Relaxed structures: NiGe

The crystal structure of NiGe was changed from Pnma to zinc blende or wurtzite. The composition was held, and the atoms and the lattice relaxed within each structure's symmetry.

NiGe (F-43m), unstable to distortion according to a learned potential, relaxed in PBE (VASP):
{"group": "F-43m", "cell": {"a": 5.33}, "sites": [["Ge", "4d", 0.25, 0.25, 0.75], ["Ni", "4a", 0, 0, 0]]}
